Relaxed structures: TiNbN2

Shear strain was applied to TiNbN2 between [110] and [001]. The strain is the decrease of the right angle between them, in hundredths of a radian. Indices refer to the conventional cell of the ordered crystal (P4/mmm). On the cubic axes of the simpler crystal in which Ti and Nb aren't told apart, [001] is of the type <100> and [110] is of the type <100>. Only the atoms relaxed in the strained cells.

TiNbN2 (P4/mmm), +1.5% shear strain between [110] and [001], relaxed in PBEsol (ABINIT):
{"group": "C2/m", "cell": {"a": 4.309, "b": 4.309, "c": 4.293, "beta": 90.86}, "sites": [["N", "2a", 0, 0, 0], ["N", "2d", 0, 0.5, 0.5], ["Nb", "2b", 0, 0.5, 0], ["Ti", "2c", 0, 0, 0.5]]}

TiNbN2 (P4/mmm), +3% shear strain between [110] and [001], relaxed in PBEsol (ABINIT):
{"group": "C2/m", "cell": {"a": 4.309, "b": 4.309, "c": 4.293, "beta": 91.72}, "sites": [["N", "2a", 0, 0, 0], ["N", "2d", 0, 0.5, 0.5], ["Nb", "2b", 0, 0.5, 0], ["Ti", "2c", 0, 0, 0.5]]}

TiNbN2 (P4/mmm), +4.5% shear strain between [110] and [001], relaxed in PBEsol (ABINIT):
{"group": "C2/m", "cell": {"a": 4.31, "b": 4.309, "c": 4.294, "beta": 92.58}, "sites": [["N", "2a", 0, 0, 0], ["N", "2d", 0, 0.5, 0.5], ["Nb", "2b", 0, 0.5, 0], ["Ti", "2c", 0, 0, 0.5]]}
